Relaxed structures: GdAg2

In GdAg2, one Gd atom in 9 was replaced by Y, Zr or La. All runs used one cell of 27 atoms, in which the atoms and the lattice relaxed.

GdAg2 (I4/mmm), spin-polarized, relaxed in PBEsol:
{"group": "I4/mmm", "cell": {"a": 3.688, "c": 9.253}, "sites": [["Ag", "4e", 0, 0, 0.3267], ["Gd", "2a", 0, 0, 0]]}

GdAg2 (I4/mmm), spin-polarized, relaxed in r2SCAN:
{"group": "I4/mmm", "cell": {"a": 3.737, "c": 9.344}, "sites": [["Ag", "4e", 0, 0, 0.3268], ["Gd", "2a", 0, 0, 0]]}

Y substituting for Gd in GdAg2 (I4/mmm), 1 in 9, spin-polarized, relaxed in PBEsol:
{"group": "I4/mmm", "cell": {"a": 11.062, "c": 9.233}, "sites": [["Ag", "4e", 0, 0, 0.326], ["Ag", "16m", 0.1662, 0.1662, 0.1726], ["Ag", "16n", 0, 0.3333, 0.3269], ["Gd", "8h", 0.1666, 0.1666, 0.5], ["Gd", "8i", 0, 0.3332, 0], ["Y", "2a", 0, 0, 0]]}

Y substituting for Gd in GdAg2 (I4/mmm), 1 in 9, spin-polarized, relaxed in r2SCAN:
{"group": "I4/mmm", "cell": {"a": 11.207, "c": 9.325}, "sites": [["Ag", "4e", 0, 0, 0.3263], ["Ag", "16m", 0.1662, 0.1662, 0.1725], ["Ag", "16n", 0, 0.3333, 0.3271], ["Gd", "8h", 0.1666, 0.1666, 0.5], ["Gd", "8i", 0, 0.333, 0], ["Y", "2a", 0, 0, 0]]}

Zr substituting for Gd in GdAg2 (I4/mmm), 1 in 9, spin-polarized, relaxed in PBEsol:
{"group": "I4/mmm", "cell": {"a": 11.031, "c": 9.173}, "sites": [["Ag", "4e", 0, 0, 0.3241], ["Ag", "16m", 0.1618, 0.1618, 0.1701], ["Ag", "16n", 0, 0.3341, 0.3274], ["Gd", "8h", 0.1671, 0.1671, 0.5], ["Gd", "8i", 0, 0.3324, 0], ["Zr", "2a", 0, 0, 0]]}

Zr substituting for Gd in GdAg2 (I4/mmm), 1 in 9, spin-polarized, relaxed in r2SCAN:
{"group": "I4/mmm", "cell": {"a": 11.174, "c": 9.261}, "sites": [["Ag", "4e", 0, 0, 0.3238], ["Ag", "16m", 0.1617, 0.1617, 0.1702], ["Ag", "16n", 0, 0.3342, 0.3277], ["Gd", "8h", 0.1671, 0.1671, 0.5], ["Gd", "8i", 0, 0.3318, 0], ["Zr", "2a", 0, 0, 0]]}

La substituting for Gd in GdAg2 (I4/mmm), 1 in 9, spin-polarized, relaxed in PBEsol:
{"group": "I4/mmm", "cell": {"a": 11.106, "c": 9.293}, "sites": [["Ag", "4e", 0, 0, 0.3313], ["Ag", "16m", 0.1688, 0.1688, 0.1751], ["Ag", "16n", 0, 0.3329, 0.3261], ["Gd", "8h", 0.1669, 0.1669, 0.5], ["Gd", "8i", 0, 0.3349, 0], ["La", "2a", 0, 0, 0]]}

La substituting for Gd in GdAg2 (I4/mmm), 1 in 9, spin-polarized, relaxed in r2SCAN:
{"group": "I4/mmm", "cell": {"a": 11.256, "c": 9.386}, "sites": [["Ag", "4e", 0, 0, 0.3322], ["Ag", "16m", 0.1692, 0.1692, 0.1749], ["Ag", "16n", 0, 0.3326, 0.3261], ["Gd", "8h", 0.1669, 0.1669, 0.5], ["Gd", "8i", 0, 0.3353, 0], ["La", "2a", 0, 0, 0]]}
